Relaxed structures: MoB

In MoB, every Mo atom was replaced by Cr, Fe or W. Each began in the structure of MoB, and the atoms and the lattice relaxed within its symmetry.

MoB (I41/amd), relaxed in rev-vdW-DF2 (VASP):
{"group": "I4_1/amd", "origin": 2, "cell": {"a": 3.119, "c": 16.979}, "sites": [["B", "8e", 0, 0.25, 0.2197], ["Mo", "8e", 0, 0.25, 0.0721]]}

MoB (I41/amd), relaxed in revTPSS (VASP):
{"group": "I4_1/amd", "origin": 2, "cell": {"a": 3.112, "c": 16.937}, "sites": [["B", "8e", 0, 0.25, 0.2195], ["Mo", "8e", 0, 0.25, 0.0719]]}

CrB (I41/amd), relaxed in PBE (Quantum ESPRESSO):
{"group": "I4_1/amd", "origin": 2, "cell": {"a": 2.917, "c": 15.664}, "sites": [["B", "8e", 0, 0.25, 0.2176], ["Cr", "8e", 0, 0.25, 0.0725]]}

CrB (I41/amd), relaxed in rev-vdW-DF2 (VASP):
{"group": "I4_1/amd", "origin": 2, "cell": {"a": 2.906, "c": 15.611}, "sites": [["B", "8e", 0, 0.25, 0.2174], ["Cr", "8e", 0, 0.25, 0.0727]]}

CrB (I41/amd), relaxed in revTPSS (VASP):
{"group": "I4_1/amd", "origin": 2, "cell": {"a": 2.895, "c": 15.558}, "sites": [["B", "8e", 0, 0.25, 0.2172], ["Cr", "8e", 0, 0.25, 0.0728]]}

FeB (I41/amd), spin-polarized, relaxed in PBE (Quantum ESPRESSO):
{"group": "I4_1/amd", "origin": 2, "cell": {"a": 2.928, "c": 14.932}, "sites": [["B", "8e", 0, 0.25, 0.0348], ["Fe", "8e", 0, 0.25, 0.1791]]}

FeB (I41/amd), spin-polarized, relaxed in rev-vdW-DF2 (VASP):
{"group": "I4_1/amd", "origin": 2, "cell": {"a": 2.918, "c": 14.908}, "sites": [["B", "8e", 0, 0.25, 0.2148], ["Fe", "8e", 0, 0.25, 0.071]]}

FeB (I41/amd), spin-polarized, relaxed in revTPSS (VASP):
{"group": "I4_1/amd", "origin": 2, "cell": {"a": 2.897, "c": 14.912}, "sites": [["B", "8e", 0, 0.25, 0.2147], ["Fe", "8e", 0, 0.25, 0.0711]]}

WB (I41/amd), relaxed in PBE (Quantum ESPRESSO):
{"group": "I4_1/amd", "origin": 2, "cell": {"a": 3.142, "c": 16.976}, "sites": [["B", "8e", 0, 0.25, 0.2189], ["W", "8e", 0, 0.25, 0.0719]]}

WB (I41/amd), relaxed in rev-vdW-DF2 (VASP):
{"group": "I4_1/amd", "origin": 2, "cell": {"a": 3.137, "c": 16.944}, "sites": [["B", "8e", 0, 0.25, 0.2188], ["W", "8e", 0, 0.25, 0.0721]]}

WB (I41/amd), relaxed in revTPSS (VASP):
{"group": "I4_1/amd", "origin": 2, "cell": {"a": 3.117, "c": 16.819}, "sites": [["B", "8e", 0, 0.25, 0.0314], ["W", "8e", 0, 0.25, 0.1779]]}

FeB (I41/amd), held on the lattice of MoB, spin-polarized, relaxed in PBE (Quantum ESPRESSO):
{"group": "I4_1/amd", "origin": 2, "cell": {"a": 3.123, "c": 17.002}, "sites": [["B", "8e", 0, 0.25, 0.2224], ["Fe", "8e", 0, 0.25, 0.071]]}

FeB (I41/amd), held on the lattice of MoB, spin-polarized, relaxed in rev-vdW-DF2 (VASP):
{"group": "I4_1/amd", "origin": 2, "cell": {"a": 3.119, "c": 16.979}, "sites": [["B", "8e", 0, 0.25, 0.0281], ["Fe", "8e", 0, 0.25, 0.1794]]}

FeB (I41/amd), held on the lattice of MoB, spin-polarized, relaxed in revTPSS (VASP):
{"group": "I4_1/amd", "origin": 2, "cell": {"a": 3.112, "c": 16.935}, "sites": [["B", "8e", 0, 0.25, 0.2212], ["Fe", "8e", 0, 0.25, 0.0715]]}
